Relaxed structures: Mg4GeSiO8

A uniaxial stress strained Mg4GeSiO8 along [0001]. Positive strain is tensile. The atoms and the rest of the lattice relaxed, so that the only stress is the imposed one.

Mg4GeSiO8 (P3m1), -1.6% uniaxial strain along [0001], relaxed in r2SCAN (VASP):
{"group": "P3m1", "cell": {"a": 5.98, "c": 4.778}, "sites": [["Ge", "1c", "2/3", "1/3", 0.0641], ["Mg", "1a", 0, 0, 0.0071], ["Mg", "3d", 0.0038, 0.5019, 0.4974], ["O", "1b", "1/3", "2/3", 0.2657], ["O", "1c", "2/3", "1/3", 0.7048], ["O", "3d", 0.1892, 0.3784, 0.7787], ["O", "3d", 0.3608, 0.1804, 0.2342], ["Si", "1b", "1/3", "2/3", 0.9274]]}

Mg4GeSiO8 (P3m1), -0.8% uniaxial strain along [0001], relaxed in r2SCAN (VASP):
{"group": "P3m1", "cell": {"a": 5.967, "c": 4.817}, "sites": [["Ge", "1c", "2/3", "1/3", 0.0637], ["Mg", "1a", 0, 0, 0.0072], ["Mg", "3d", 0.0037, 0.5018, 0.4973], ["O", "1b", "1/3", "2/3", 0.2639], ["O", "1c", "2/3", "1/3", 0.7065], ["O", "3d", 0.189, 0.378, 0.7787], ["O", "3d", 0.3607, 0.1804, 0.2343], ["Si", "1b", "1/3", "2/3", 0.9275]]}

Mg4GeSiO8 (P3m1), +0.8% uniaxial strain along [0001], relaxed in r2SCAN (VASP):
{"group": "P3m1", "cell": {"a": 5.944, "c": 4.894}, "sites": [["Ge", "1c", "2/3", "1/3", 0.063], ["Mg", "1a", 0, 0, 0.0076], ["Mg", "3d", 0.0034, 0.5017, 0.4972], ["O", "1b", "1/3", "2/3", 0.2605], ["O", "1c", "2/3", "1/3", 0.7096], ["O", "3d", 0.1887, 0.3775, 0.7789], ["O", "3d", 0.3607, 0.1804, 0.2344], ["Si", "1b", "1/3", "2/3", 0.9276]]}

Mg4GeSiO8 (P3m1), +1.6% uniaxial strain along [0001], relaxed in r2SCAN (VASP):
{"group": "P3m1", "cell": {"a": 5.933, "c": 4.933}, "sites": [["Ge", "1c", "2/3", "1/3", 0.0627], ["Mg", "1a", 0, 0, 0.0079], ["Mg", "3d", 0.0033, 0.5016, 0.4972], ["O", "1b", "1/3", "2/3", 0.2588], ["O", "1c", "2/3", "1/3", 0.7111], ["O", "3d", 0.1886, 0.3772, 0.779], ["O", "3d", 0.3608, 0.1804, 0.2345], ["Si", "1b", "1/3", "2/3", 0.9277]]}

Mg4GeSiO8 (P3m1), +1.6% uniaxial strain along [0001], other dimensions held, relaxed in r2SCAN (VASP):
{"group": "P3m1", "cell": {"a": 5.955, "c": 4.933}, "sites": [["Ge", "1c", "2/3", "1/3", 0.0628], ["Mg", "1a", 0, 0, 0.0084], ["Mg", "3d", 0.0033, 0.5016, 0.4972], ["O", "1b", "1/3", "2/3", 0.2588], ["O", "1c", "2/3", "1/3", 0.711], ["O", "3d", 0.189, 0.378, 0.7789], ["O", "3d", 0.3615, 0.1808, 0.2344], ["Si", "1b", "1/3", "2/3", 0.9274]]}
